Relaxed structures: AuGaTe2

A uniaxial stress strained AuGaTe2 along [110]. Positive strain is tensile. The atoms and the rest of the lattice relaxed, so that the only stress is the imposed one.

AuGaTe2 (I-42d), relaxed in PBEsol (our DFT code):
{"group": "I-42d", "cell": {"a": 6.207, "c": 12.255}, "sites": [["Au", "4a", 0, 0, 0], ["Ga", "4b", 0, 0, 0.5], ["Te", "8d", 0.2433, 0.75, 0.625]]}

AuGaTe2 (I-42d), relaxed in SOGGA11 (VASP):
{"group": "I-42d", "cell": {"a": 6.353, "c": 12.472}, "sites": [["Au", "4a", 0, 0, 0], ["Ga", "4b", 0, 0, 0.5], ["Te", "8d", 0.2427, 0.75, 0.625]]}

AuGaTe2 (I-42d), relaxed in r2SCAN0 (our DFT code):
{"group": "I-42d", "cell": {"a": 6.219, "c": 12.182}, "sites": [["Au", "4a", 0, 0, 0], ["Ga", "4b", 0, 0, 0.5], ["Te", "8d", 0.2369, 0.75, 0.625]]}

AuGaTe2 (I-42d), +1.2% uniaxial strain along [110], relaxed in PBEsol (our DFT code):
{"group": "Fdd2", "cell": {"a": 8.779, "b": 8.883, "c": 12.156}, "sites": [["Au", "8a", 0, 0, 0.2507], ["Ga", "8a", 0, 0, 0.7504], ["Te", "16b", 0.0034, 0.2466, 0.8744]]}

AuGaTe2 (I-42d), +1.2% uniaxial strain along [110], relaxed in LDA (GPAW):
{"group": "Fdd2", "cell": {"a": 8.684, "b": 8.787, "c": 12.043}, "sites": [["Au", "8a", 0, 0, 0.2507], ["Ga", "8a", 0, 0, 0.7505], ["Te", "16b", 0.0034, 0.2466, 0.8744]]}

AuGaTe2 (I-42d), +1.2% uniaxial strain along [110], relaxed in r2SCAN (our DFT code):
{"group": "Fdd2", "cell": {"a": 8.856, "b": 8.961, "c": 12.177}, "sites": [["Au", "8a", 0, 0, 0.2507], ["Ga", "8a", 0, 0, 0.7504], ["Te", "16b", 0.0052, 0.2448, 0.8744]]}

AuGaTe2 (I-42d), +1.2% uniaxial strain along [110], relaxed in HSE06 (our DFT code):
{"group": "Fdd2", "cell": {"a": 8.841, "b": 8.951, "c": 12.193}, "sites": [["Au", "8a", 0, 0, 0.2495], ["Ga", "8a", 0, 0, 0.7513], ["Te", "16b", 0.0064, 0.2444, 0.8746]]}

AuGaTe2 (I-42d), +1.2% uniaxial strain along [110], relaxed in r2SCAN0 (our DFT code):
{"group": "Fdd2", "cell": {"a": 8.798, "b": 8.9, "c": 12.087}, "sites": [["Au", "8a", 0, 0, 0.2506], ["Ga", "8a", 0, 0, 0.7505], ["Te", "16b", 0.0067, 0.2433, 0.8745]]}

AuGaTe2 (I-42d), +2.4% uniaxial strain along [110], relaxed in PBEsol (our DFT code):
{"group": "Fdd2", "cell": {"a": 8.782, "b": 8.988, "c": 12.054}, "sites": [["Au", "8a", 0, 0, 0.2511], ["Ga", "8a", 0, 0, 0.7511], ["Te", "16b", 0.0036, 0.2467, 0.8739]]}

AuGaTe2 (I-42d), +2.4% uniaxial strain along [110], relaxed in LDA (GPAW):
{"group": "Fdd2", "cell": {"a": 8.687, "b": 8.891, "c": 11.941}, "sites": [["Au", "8a", 0, 0, 0.2512], ["Ga", "8a", 0, 0, 0.7511], ["Te", "16b", 0.0036, 0.2467, 0.8739]]}

AuGaTe2 (I-42d), +2.4% uniaxial strain along [110], relaxed in r2SCAN (our DFT code):
{"group": "Fdd2", "cell": {"a": 8.86, "b": 9.067, "c": 12.075}, "sites": [["Au", "8a", 0, 0, 0.2509], ["Ga", "8a", 0, 0, 0.7512], ["Te", "16b", 0.0054, 0.2448, 0.874]]}

AuGaTe2 (I-42d), +2.4% uniaxial strain along [110], relaxed in HSE06 (our DFT code):
{"group": "Fdd2", "cell": {"a": 8.844, "b": 9.057, "c": 12.102}, "sites": [["Au", "8a", 0, 0, 0.2492], ["Ga", "8a", 0, 0, 0.7522], ["Te", "16b", 0.0068, 0.2446, 0.8743]]}

AuGaTe2 (I-42d), +2.4% uniaxial strain along [110], relaxed in r2SCAN0 (our DFT code):
{"group": "Fdd2", "cell": {"a": 8.802, "b": 9.006, "c": 11.991}, "sites": [["Au", "8a", 0, 0, 0.2506], ["Ga", "8a", 0, 0, 0.7512], ["Te", "16b", 0.0069, 0.2432, 0.8741]]}

AuGaTe2 (I-42d), +3.6% uniaxial strain along [110], relaxed in PBEsol (our DFT code):
{"group": "Fdd2", "cell": {"a": 8.788, "b": 9.094, "c": 11.948}, "sites": [["Au", "8a", 0, 0, 0.2512], ["Ga", "8a", 0, 0, 0.7519], ["Te", "16b", 0.004, 0.2469, 0.8734]]}

AuGaTe2 (I-42d), +3.6% uniaxial strain along [110], relaxed in SOGGA11 (VASP):
{"group": "Fdd2", "cell": {"a": 8.989, "b": 9.308, "c": 12.242}, "sites": [["Au", "8a", 0, 0, 0.25], ["Ga", "8a", 0, 0, 0.7518], ["Te", "16b", 0.0046, 0.2457, 0.8741]]}

AuGaTe2 (I-42d), +3.6% uniaxial strain along [110], relaxed in LDA (GPAW):
{"group": "Fdd2", "cell": {"a": 8.691, "b": 8.996, "c": 11.837}, "sites": [["Au", "8a", 0, 0, 0.2514], ["Ga", "8a", 0, 0, 0.7519], ["Te", "16b", 0.0039, 0.2469, 0.8734]]}

AuGaTe2 (I-42d), +3.6% uniaxial strain along [110], relaxed in r2SCAN (our DFT code):
{"group": "Fdd2", "cell": {"a": 8.867, "b": 9.173, "c": 11.971}, "sites": [["Au", "8a", 0, 0, 0.2505], ["Ga", "8a", 0, 0, 0.7522], ["Te", "16b", 0.0059, 0.245, 0.8737]]}

AuGaTe2 (I-42d), +3.6% uniaxial strain along [110], relaxed in HSE06 (our DFT code):
{"group": "Fdd2", "cell": {"a": 8.851, "b": 9.163, "c": 12.006}, "sites": [["Au", "8a", 0, 0, 0.2489], ["Ga", "8a", 0, 0, 0.7532], ["Te", "16b", 0.0071, 0.2445, 0.874]]}

AuGaTe2 (I-42d), +3.6% uniaxial strain along [110], relaxed in r2SCAN0 (our DFT code):
{"group": "Fdd2", "cell": {"a": 8.809, "b": 9.111, "c": 11.893}, "sites": [["Au", "8a", 0, 0, 0.2501], ["Ga", "8a", 0, 0, 0.7523], ["Te", "16b", 0.0074, 0.2433, 0.8738]]}

AuGaTe2 (I-42d), +3.6% uniaxial strain along [110], other dimensions held, relaxed in PBEsol (our DFT code):
{"group": "Fdd2", "cell": {"a": 8.778, "b": 9.094, "c": 12.255}, "sites": [["Au", "8a", 0, 0, 0.2516], ["Ga", "8a", 0, 0, 0.7514], ["Te", "16b", 0.0032, 0.2472, 0.8735]]}

AuGaTe2 (I-42d), +3.6% uniaxial strain along [110], other dimensions held, relaxed in LDA (GPAW):
{"group": "Fdd2", "cell": {"a": 8.683, "b": 8.996, "c": 12.141}, "sites": [["Au", "8a", 0, 0, 0.2517], ["Ga", "8a", 0, 0, 0.7514], ["Te", "16b", 0.0032, 0.2472, 0.8734]]}

AuGaTe2 (I-42d), +3.6% uniaxial strain along [110], other dimensions held, relaxed in r2SCAN (our DFT code):
{"group": "Fdd2", "cell": {"a": 8.854, "b": 9.173, "c": 12.277}, "sites": [["Au", "8a", 0, 0, 0.251], ["Ga", "8a", 0, 0, 0.7517], ["Te", "16b", 0.0053, 0.2451, 0.8737]]}

AuGaTe2 (I-42d), +3.6% uniaxial strain along [110], other dimensions held, relaxed in HSE06 (our DFT code):
{"group": "Fdd2", "cell": {"a": 8.845, "b": 9.163, "c": 12.283}, "sites": [["Au", "8a", 0, 0, 0.2488], ["Ga", "8a", 0, 0, 0.753], ["Te", "16b", 0.0068, 0.2448, 0.8741]]}

AuGaTe2 (I-42d), +3.6% uniaxial strain along [110], other dimensions held, relaxed in r2SCAN0 (our DFT code):
{"group": "Fdd2", "cell": {"a": 8.795, "b": 9.111, "c": 12.18}, "sites": [["Au", "8a", 0, 0, 0.2499], ["Ga", "8a", 0, 0, 0.7523], ["Te", "16b", 0.0072, 0.2435, 0.8739]]}
